Relaxed structures: BaAg2Zn2

In BaAg2Zn2, one Zn atom in 10 was replaced by Li, Ga or Hg. All runs used one cell of 25 atoms, in which the atoms and the lattice relaxed.

BaAg2Zn2 (I4/mmm), relaxed in r2SCAN:
{"group": "I4/mmm", "cell": {"a": 4.802, "c": 10.039}, "sites": [["Ag", "4d", 0, 0.5, 0.25], ["Ba", "2a", 0, 0, 0], ["Zn", "4e", 0, 0, 0.3689]]}

BaAg2Zn2 (I4/mmm), relaxed in PBEsol:
{"group": "I4/mmm", "cell": {"a": 4.723, "c": 9.982}, "sites": [["Ag", "4d", 0, 0.5, 0.25], ["Ba", "2a", 0, 0, 0], ["Zn", "4e", 0, 0, 0.3704]]}

BaAg2Zn2 (I4/mmm), relaxed in r2SCAN+D3(BJ):
{"group": "I4/mmm", "cell": {"a": 4.76, "c": 9.961}, "sites": [["Ag", "4d", 0, 0.5, 0.25], ["Ba", "2a", 0, 0, 0], ["Zn", "4e", 0, 0, 0.3698]]}

BaAg2Zn2 (I4/mmm), relaxed in HSE06:
{"group": "I4/mmm", "cell": {"a": 4.893, "c": 10.068}, "sites": [["Ag", "4d", 0, 0.5, 0.25], ["Ba", "2a", 0, 0, 0], ["Zn", "4e", 0, 0, 0.3665]]}

Li substituting for Zn in BaAg2Zn2 (I4/mmm), 1 in 10, relaxed in r2SCAN:
{"group": "I4", "cell": {"a": 10.751, "c": 10.135}, "sites": [["Ag", "4b", 0, 0.5, 0.2509], ["Ag", "8c", 0.1081, 0.203, 0.7519], ["Ag", "8c", 0.1124, 0.2167, 0.2447], ["Ba", "2a", 0, 0, 0.0016], ["Ba", "8c", 0.0928, 0.7031, 0.4989], ["Li", "2a", 0, 0, 0.3399], ["Zn", "2a", 0, 0, 0.645], ["Zn", "8c", 0.0901, 0.7025, 0.8752], ["Zn", "8c", 0.0945, 0.7028, 0.1322]]}

Li substituting for Zn in BaAg2Zn2 (I4/mmm), 1 in 10, relaxed in PBEsol:
{"group": "I4", "cell": {"a": 10.579, "c": 10.053}, "sites": [["Ag", "4b", 0, 0.5, 0.251], ["Ag", "8c", 0.1064, 0.2026, 0.751], ["Ag", "8c", 0.1094, 0.2124, 0.2461], ["Ba", "2a", 0, 0, 0.001], ["Ba", "8c", 0.095, 0.7017, 0.4995], ["Li", "2a", 0, 0, 0.3474], ["Zn", "2a", 0, 0, 0.6411], ["Zn", "8c", 0.0925, 0.702, 0.875], ["Zn", "8c", 0.0956, 0.7018, 0.1306]]}

Li substituting for Zn in BaAg2Zn2 (I4/mmm), 1 in 10, relaxed in r2SCAN+D3(BJ):
{"group": "I4", "cell": {"a": 10.652, "c": 10.043}, "sites": [["Ag", "4b", 0, 0.5, 0.2509], ["Ag", "8c", 0.1062, 0.2023, 0.7515], ["Ag", "8c", 0.1095, 0.2127, 0.2457], ["Ba", "2a", 0, 0, 0.0015], ["Ba", "8c", 0.0945, 0.7025, 0.4994], ["Li", "2a", 0, 0, 0.3456], ["Zn", "2a", 0, 0, 0.6405], ["Zn", "8c", 0.0925, 0.7019, 0.8749], ["Zn", "8c", 0.0957, 0.702, 0.1312]]}

Li substituting for Zn in BaAg2Zn2 (I4/mmm), 1 in 10, relaxed in HSE06:
{"group": "I4", "cell": {"a": 10.938, "c": 10.169}, "sites": [["Ag", "4b", 0, 0.5, 0.2509], ["Ag", "8c", 0.1059, 0.2027, 0.7505], ["Ag", "8c", 0.1084, 0.2104, 0.2466], ["Ba", "2a", 0, 0, 0.0001], ["Ba", "8c", 0.0958, 0.7008, 0.4999], ["Li", "2a", 0, 0, 0.3468], ["Zn", "2a", 0, 0, 0.6425], ["Zn", "8c", 0.0934, 0.7017, 0.8713], ["Zn", "8c", 0.0958, 0.702, 0.1339]]}

Ga substituting for Zn in BaAg2Zn2 (I4/mmm), 1 in 10, relaxed in r2SCAN:
{"group": "I4", "cell": {"a": 10.74, "c": 10.053}, "sites": [["Ag", "4b", 0, 0.5, 0.2498], ["Ag", "8c", 0.1018, 0.201, 0.2513], ["Ag", "8c", 0.1021, 0.1994, 0.7495], ["Ba", "2a", 0, 0, 0], ["Ba", "8c", 0.0989, 0.6997, 0.4998], ["Ga", "2a", 0, 0, 0.3686], ["Zn", "2a", 0, 0, 0.6315], ["Zn", "8c", 0.0979, 0.7006, 0.8685], ["Zn", "8c", 0.0992, 0.7004, 0.1309]]}

Ga substituting for Zn in BaAg2Zn2 (I4/mmm), 1 in 10, relaxed in PBEsol:
{"group": "I4", "cell": {"a": 10.579, "c": 9.972}, "sites": [["Ag", "4b", 0, 0.5, 0.2497], ["Ag", "8c", 0.1017, 0.2013, 0.2513], ["Ag", "8c", 0.102, 0.1994, 0.7495], ["Ba", "2a", 0, 0, 0.9999], ["Ba", "8c", 0.0989, 0.6996, 0.4999], ["Ga", "2a", 0, 0, 0.3685], ["Zn", "2a", 0, 0, 0.6301], ["Zn", "8c", 0.0978, 0.7005, 0.8699], ["Zn", "8c", 0.0993, 0.7004, 0.1299]]}

Ga substituting for Zn in BaAg2Zn2 (I4/mmm), 1 in 10, relaxed in r2SCAN+D3(BJ):
{"group": "I4", "cell": {"a": 10.66, "c": 9.952}, "sites": [["Ag", "4b", 0, 0.5, 0.2496], ["Ag", "8c", 0.102, 0.2016, 0.2512], ["Ag", "8c", 0.1021, 0.1997, 0.7497], ["Ba", "2a", 0, 0, 0.0005], ["Ba", "8c", 0.0986, 0.7, 0.4999], ["Ga", "2a", 0, 0, 0.3685], ["Zn", "2a", 0, 0, 0.6308], ["Zn", "8c", 0.0977, 0.7006, 0.8694], ["Zn", "8c", 0.0992, 0.7004, 0.13]]}

Ga substituting for Zn in BaAg2Zn2 (I4/mmm), 1 in 10, relaxed in HSE06:
{"group": "I4", "cell": {"a": 10.946, "c": 10.059}, "sites": [["Ag", "4b", 0, 0.5, 0.2498], ["Ag", "8c", 0.1007, 0.1993, 0.2519], ["Ag", "8c", 0.1012, 0.1989, 0.7496], ["Ba", "2a", 0, 0, 0.9998], ["Ba", "8c", 0.0993, 0.6997, 0.4998], ["Ga", "2a", 0, 0, 0.3673], ["Zn", "2a", 0, 0, 0.632], ["Zn", "8c", 0.0989, 0.7004, 0.8655], ["Zn", "8c", 0.0997, 0.7002, 0.1335]]}

Hg substituting for Zn in BaAg2Zn2 (I4/mmm), 1 in 10, relaxed in r2SCAN:
{"group": "I4", "cell": {"a": 10.795, "c": 10.085}, "sites": [["Ag", "4b", 0, 0.5, 0.2494], ["Ag", "8c", 0.1104, 0.2035, 0.7526], ["Ag", "8c", 0.1143, 0.2198, 0.2419], ["Ba", "2a", 0, 0, 0.0055], ["Ba", "8c", 0.0918, 0.7057, 0.4971], ["Hg", "2a", 0, 0, 0.3627], ["Zn", "2a", 0, 0, 0.6545], ["Zn", "8c", 0.0875, 0.7026, 0.8731], ["Zn", "8c", 0.0946, 0.7007, 0.13]]}

Hg substituting for Zn in BaAg2Zn2 (I4/mmm), 1 in 10, relaxed in PBEsol:
{"group": "I4", "cell": {"a": 10.64, "c": 9.985}, "sites": [["Ag", "4b", 0, 0.5, 0.2495], ["Ag", "8c", 0.1101, 0.2021, 0.7518], ["Ag", "8c", 0.1136, 0.2193, 0.2431], ["Ba", "2a", 0, 0, 0.0052], ["Ba", "8c", 0.0922, 0.705, 0.4971], ["Hg", "2a", 0, 0, 0.363], ["Zn", "2a", 0, 0, 0.6487], ["Zn", "8c", 0.0872, 0.7026, 0.8741], ["Zn", "8c", 0.0952, 0.7007, 0.1298]]}

Hg substituting for Zn in BaAg2Zn2 (I4/mmm), 1 in 10, relaxed in r2SCAN+D3(BJ):
{"group": "I4", "cell": {"a": 10.707, "c": 9.995}, "sites": [["Ag", "4b", 0, 0.5, 0.2494], ["Ag", "8c", 0.1096, 0.2029, 0.7524], ["Ag", "8c", 0.1135, 0.2189, 0.2422], ["Ba", "2a", 0, 0, 0.0054], ["Ba", "8c", 0.0922, 0.7053, 0.4971], ["Hg", "2a", 0, 0, 0.3648], ["Zn", "2a", 0, 0, 0.6516], ["Zn", "8c", 0.0881, 0.7025, 0.8737], ["Zn", "8c", 0.0952, 0.7006, 0.1295]]}

Hg substituting for Zn in BaAg2Zn2 (I4/mmm), 1 in 10, relaxed in HSE06:
{"group": "I4", "cell": {"a": 10.99, "c": 10.108}, "sites": [["Ag", "4b", 0, 0.5, 0.2492], ["Ag", "8c", 0.1102, 0.2028, 0.7519], ["Ag", "8c", 0.1132, 0.2171, 0.2435], ["Ba", "2a", 0, 0, 0.0046], ["Ba", "8c", 0.0925, 0.7047, 0.4975], ["Hg", "2a", 0, 0, 0.3631], ["Zn", "2a", 0, 0, 0.6525], ["Zn", "8c", 0.088, 0.7023, 0.8701], ["Zn", "8c", 0.0947, 0.7006, 0.1324]]}
